Relaxed structures: HfZrSe4

In HfZrSe4, one Se atom in 24 (site 4 of 4) was replaced by P or I. All runs used one cell of 36 atoms, in which the atoms and the lattice relaxed.

P substituting for Se (site 4 of 4) in HfZrSe4 (P-3m1), 1 in 24, relaxed in PBE+D3(BJ) (VASP):
{"group": "P31m", "cell": {"a": 6.44, "c": 23.951}, "sites": [["Hf", "3c", 0, 0.6667, 0.8744], ["Hf", "3c", 0, 0.6668, 0.127], ["P", "1a", 0, 0, 0.439], ["Se", "1a", 0, 0, 0.193], ["Se", "1a", 0, 0, 0.6895], ["Se", "1a", 0, 0, 0.9405], ["Se", "2b", "1/3", "2/3", 0.1929], ["Se", "2b", "1/3", "2/3", 0.4435], ["Se", "2b", "1/3", "2/3", 0.6895], ["Se", "2b", "1/3", "2/3", 0.9405], ["Se", "3c", 0, 0.3313, 0.5552], ["Se", "3c", 0, 0.3333, 0.8083], ["Se", "3c", 0, 0.3334, 0.0608], ["Se", "3c", 0, 0.3373, 0.3095], ["Zr", "3c", 0, 0.6663, 0.6223], ["Zr", "3c", 0, 0.6751, 0.3776]]}

I substituting for Se (site 4 of 4) in HfZrSe4 (P-3m1), 1 in 24, spin-polarized, relaxed in PBE+D3(BJ) (VASP):
{"group": "P31m", "cell": {"a": 6.454, "c": 24.483}, "sites": [["Hf", "3c", 0, 0.6665, 0.1236], ["Hf", "3c", 0, "2/3", 0.8757], ["I", "1a", 0, 0, 0.4485], ["Se", "1a", 0, 0, 0.1882], ["Se", "1a", 0, 0, 0.6939], ["Se", "1a", 0, 0, 0.9403], ["Se", "2b", "1/3", "2/3", 0.1884], ["Se", "2b", "1/3", "2/3", 0.4378], ["Se", "2b", "1/3", "2/3", 0.6938], ["Se", "2b", "1/3", "2/3", 0.9403], ["Se", "3c", 0, 0.3243, 0.3055], ["Se", "3c", 0, 0.3333, 0.0593], ["Se", "3c", 0, 0.3333, 0.8112], ["Se", "3c", 0, 0.3356, 0.5625], ["Zr", "3c", 0, 0.6485, 0.3698], ["Zr", "3c", 0, 0.6672, 0.6285]]}
